Computed properties of IrRhGe4 (I41/amd)

The starting structure is a calculated one from the Alexandria database (agm005766196).

The geometry is from r2SCAN (our DFT code, 500 eV cutoff) under symmetry constraints. Single-point runs followed with the hybrid HSE06 (our DFT code) and the hybrid HSE03+SOC (our DFT code). Values from PBEsol (our DFT code) follow a separate relaxation.

Computing times, on virtual CPUs of a shared AMD EPYC server
Method | k-points | One run
r2SCAN (our DFT code) | 6×6×6 | 73 s on 1 CPU
r2SCAN (GPAW) | 6×6×6 | not given
PBEsol (our DFT code) | 6×6×6 | 69 s on 1 CPU
r2SCAN-L (VASP) | 6×6×6 | not given
r2SCAN+SOC (our DFT code) | 6×6×6 | 1.9 min on 2 CPUs
HSE06 (our DFT code) | 6×6×6 | 77 s on 8 CPUs
HSE03+SOC (our DFT code) | 6×6×6 | 4.1 min on 16 CPUs
One run is the wall time to compute the 12-atom cell from scratch, at fixed geometry with those k-points, plus any analysis of its bands, orbitals and charges, which differs between methods.

HSE06 tends to make a metal's bands too wide and its moments too large, so a GGA is often nearer to measurement. HSE03+SOC tends to make a metal's bands too wide and its moments too large, so a GGA is often nearer to measurement. HSE03 is the screened hybrid HSE with about the range that was first printed for it, which is shorter than HSE06's. The density of states is a broadened average over interpolated bands, and can be 20% or more from the value at the Fermi level itself.

The crystal is tetragonal (I41/amd). Its primitive cell in extended XYZ format, in Å:
12
Lattice="0.0881 4.1641 5.9277 4.2518 0 5.8658 4.1636 4.1641 -0.0619" pbc="T T T"
Ge 1.035 1.035 -0.015
Ge 3.129 3.129 -0.047
Ge 5.343 5.199 8.814
Ge 3.161 3.129 2.917
Ge 3.261 3.117 8.845
Ge 1.079 1.047 2.948
Ge 3.205 3.117 5.881
Ge 5.299 5.211 5.85
Rh 7.397 5.205 7.301
Rh 1.107 3.123 4.43
Ir 3.233 5.205 7.363
Ir 5.271 3.123 4.368

At 0 K, PBEsol finds no imaginary vibration at the zone centre.

Formation energy (eV/atom): r2SCAN gives −0.245, PBEsol gives −0.304
Volume per atom (Å³): r2SCAN gives 17.13, PBEsol gives 17.01
Bulk modulus (GPa): PBEsol gives 148
Density of states within 0.4 eV of E_F (states/eV per atom): r2SCAN gives 0.39, HSE06 gives 0.32, PBEsol gives 0.42, HSE03+SOC gives 0.35
Highest phonon at Γ (cm⁻¹): PBEsol gives 216

It has no band gap in r2SCAN. It has none in HSE06 or HSE03+SOC either.